Relaxed structures: ZrCu2In

In ZrCu2In, every Cu atom was replaced by Ni or Au. Each began in the structure of ZrCu2In, and the atoms and the lattice relaxed within its symmetry.

ZrAu2In (Fm-3m), relaxed in PBEsol (VASP):
{"group": "Fm-3m", "cell": {"a": 6.717}, "sites": [["Au", "8c", 0.25, 0.25, 0.25], ["In", "4b", 0, 0, 0.5], ["Zr", "4a", 0, 0, 0]]}

ZrAu2In (Fm-3m), relaxed in LDA (Quantum ESPRESSO):
{"group": "Fm-3m", "cell": {"a": 6.656}, "sites": [["Au", "8c", 0.25, 0.25, 0.25], ["In", "4b", 0, 0, 0.5], ["Zr", "4a", 0, 0, 0]]}

ZrAu2In (Fm-3m), held on the lattice of ZrCu2In, relaxed in PBEsol (VASP):
{"group": "Fm-3m", "cell": {"a": 6.346}, "sites": [["Au", "8c", 0.25, 0.25, 0.25], ["In", "4b", 0, 0, 0.5], ["Zr", "4a", 0, 0, 0]]}

ZrAu2In (Fm-3m), held on the lattice of ZrCu2In, relaxed in LDA (Quantum ESPRESSO):
{"group": "Fm-3m", "cell": {"a": 6.266}, "sites": [["Au", "8c", 0.25, 0.25, 0.25], ["In", "4b", 0, 0, 0.5], ["Zr", "4a", 0, 0, 0]]}
